Ca4SnPbTe6 (C2/m)

Ca4SnPbTe6 was derived from Ca2SnTe3 (Immm) by replacing 50% of the Sn by Pb in an ordered pattern.

Method
We optimised the atoms and lattice with plane-wave HSE06 in our DFT code, keeping the symmetry. We then ran r2SCAN+rVV10 (VASP) on the result. For comparison we relaxed it with r2SCAN (our DFT code) and the machine-learned potential PET-OMAD-S.

Computing times, on virtual CPUs of a shared AMD EPYC server
Method | k-points | One run
HSE06 (our DFT code) | 4×3×4 | 1.8 min on 4 CPUs
r2SCAN (our DFT code) | 4×3×4 | 87 s on 1 CPU
r2SCAN+rVV10 (VASP) | 4×3×4 | not given
DD-RSH-CAM (our DFT code) | 2×2×2 | 2.4 min on 1 CPU
PET-OMAD-S | n/a | under 1 s on 1 CPU
One run is the wall time to compute the 12-atom cell from scratch, at fixed geometry with those k-points, plus any analysis of its bands, orbitals and charges, which differs between methods. One run of DD-RSH-CAM (our DFT code) leaves out the run for its permittivity.

Spin-orbit coupling is left out of the properties listed below, though the crystal holds Pb and Te.

Structure
The crystal is monoclinic (C2/m). Its primitive cell in extended XYZ format, in Å:
12
Lattice="6.4014 0 4.5321 6.4018 0 -4.5326 -3.2007 6.823 -2.266" pbc="T T T"
Ca 6.402 4.572 0
Ca 0 4.555 0
Ca 3.201 2.268 2.266
Ca 3.201 2.251 -2.266
Pb 0 0 0
Sn 6.402 0 0
Te 3.237 0 0.005
Te 9.566 0 -0.006
Te 6.398 2.301 2.24
Te 6.405 2.301 -2.24
Te 3.197 4.522 -0.027
Te 3.205 4.522 -4.506

Ca has 6 Te at 3.19 to 3.21 Å; Sn has 6 Te at 3.16 to 3.21 Å.

Stability
At 0 K, HSE06 finds no imaginary vibration at the zone centre.

Properties
Property | Method and value
Band gap (eV) | HSE06 gives 1.81, r2SCAN gives 1.60, r2SCAN+rVV10 gives 1.58
Formation energy (eV/atom) | HSE06 gives −1.337, r2SCAN gives −1.394, PET-OMAD-S gives −1.195
Volume per atom (Å³) | HSE06 gives 32.99, r2SCAN gives 33.10, PET-OMAD-S gives 31.77
Bulk modulus (GPa) | PET-OMAD-S gives 39
Harmonic-mean hole mass (m_e) | r2SCAN gives 0.22, r2SCAN+rVV10 gives 0.22
Shear modulus (GPa) | PET-OMAD-S gives 23
Debye temperature from elasticity (K) | PET-OMAD-S gives 216